Relaxed structures: NiSb

In NiSb, every Sb atom was replaced by As or Bi. Each began in the structure of NiSb, and the atoms and the lattice relaxed within its symmetry.

NiAs (P63/mmc), relaxed in TPSS (VASP):
{"group": "P6_3/mmc", "cell": {"a": 3.618, "c": 4.999}, "sites": [["As", "2c", "1/3", "2/3", 0.25], ["Ni", "2a", 0, 0, 0]]}

NiBi (P63/mmc), relaxed in TPSS (VASP):
{"group": "P6_3/mmc", "cell": {"a": 4.143, "c": 5.179}, "sites": [["Bi", "2c", "1/3", "2/3", 0.25], ["Ni", "2a", 0, 0, 0]]}

NiBi (P63/mmc), held on the lattice of NiSb, spin-polarized, relaxed in TPSS (VASP):
{"group": "P6_3/mmc", "cell": {"a": 3.929, "c": 5.103}, "sites": [["Bi", "2c", "1/3", "2/3", 0.25], ["Ni", "2a", 0, 0, 0]]}
